Relaxed structures: Bi3SbTe6

In a sheet of Bi3SbTe6, one Bi atom in 6 (site 2 of 3) was replaced by Mg or Sn. All runs used one cell of 20 atoms, in which the atoms and the in-plane lattice relaxed.

Mg substituting for Bi (site 2 of 3) in a sheet of Bi3SbTe6, 1 in 6, relaxed in r2SCAN (VASP):
20
Lattice="0 -8.6619 0 7.5374 4.331 0 0 0 20.5287" pbc="T T F"
Te 5.026 -4.331 6.47
Te 1.307 -6.58 6.624
Te 1.307 -2.082 6.624
Te 4.906 0 6.628
Bi 2.475 -4.331 8.186
Bi 6.297 -2.144 8.176
Bi 6.297 2.144 8.176
Mg 2.494 0 8.297
Te 3.745 -2.057 10.323
Te 0.103 0 10.278
Te 7.533 0 10.312
Te 3.745 2.057 10.323
Bi 1.275 -6.519 12.302
Sb 5 -4.331 12.267
Bi 1.275 -2.143 12.302
Sb 4.974 0 12.293
Te 2.642 -4.331 14.007
Te 6.186 -2.217 13.971
Te 6.186 2.217 13.971
Te 2.602 0 14.059

Mg substituting for Bi (site 2 of 3) in a sheet of Bi3SbTe6, 1 in 6, relaxed in PBEsol (GPAW):
20
Lattice="0 -8.5314 0 7.4234 4.2657 0 0 0 20.5287" pbc="T T F"
Te 4.943 -4.266 6.499
Te 1.292 -6.488 6.645
Te 1.292 -2.044 6.645
Te 4.826 0 6.641
Bi 2.445 -4.266 8.232
Bi 6.201 -2.111 8.215
Bi 6.201 2.111 8.215
Mg 2.462 0 8.313
Te 3.686 -2.03 10.308
Te 0.085 0 10.279
Te 7.411 0 10.319
Te 3.686 2.03 10.308
Sb 4.931 -4.266 12.173
Bi 1.255 -6.417 12.305
Bi 1.255 -2.115 12.305
Sb 4.917 0 12.272
Te 6.076 -2.191 13.939
Te 6.076 2.191 13.939
Te 2.622 -4.266 13.983
Te 2.572 0 14.053

Sn substituting for Bi (site 2 of 3) in a sheet of Bi3SbTe6, 1 in 6, spin-polarized, relaxed in r2SCAN (VASP):
20
Lattice="0 -8.7329 0 7.556 4.3664 0 0 0 20.5287" pbc="T T F"
Te 5.029 -4.366 6.487
Te 1.309 -6.605 6.575
Te 1.309 -2.128 6.575
Te 4.969 0 6.552
Bi 6.302 -2.189 8.19
Bi 6.302 2.189 8.19
Bi 2.519 -4.366 8.277
Sn 2.519 0 8.317
Te 3.785 -2.166 10.3
Te 0.012 0 10.27
Te 7.538 0 10.3
Te 3.785 2.166 10.3
Bi 1.269 -6.548 12.288
Sb 5.016 -4.366 12.321
Bi 1.269 -2.185 12.288
Sb 5.012 0 12.346
Te 2.581 -4.366 14.01
Te 6.226 -2.172 13.987
Te 2.584 0 14.032
Te 6.226 2.172 13.987

Sn substituting for Bi (site 2 of 3) in a sheet of Bi3SbTe6, 1 in 6, spin-polarized, relaxed in PBEsol (GPAW):
20
Lattice="0 -8.5976 0 7.4364 4.2988 0 0 0 20.5287" pbc="T T F"
Te 4.947 -4.299 6.504
Te 1.295 -6.513 6.592
Te 1.295 -2.084 6.592
Te 4.874 0 6.572
Bi 6.2 -2.153 8.226
Bi 6.2 2.153 8.226
Bi 2.482 -4.299 8.287
Sn 2.482 0 8.35
Te 7.434 -4.299 10.275
Te 3.733 -2.136 10.3
Te 7.41 0 10.303
Te 3.733 2.136 10.3
Bi 1.246 -6.447 12.286
Sb 4.946 -4.299 12.276
Bi 1.246 -2.15 12.286
Sb 4.941 0 12.282
Te 2.546 -4.299 13.999
Te 6.118 -2.134 13.96
Te 2.556 0 14.015
Te 6.118 2.134 13.96
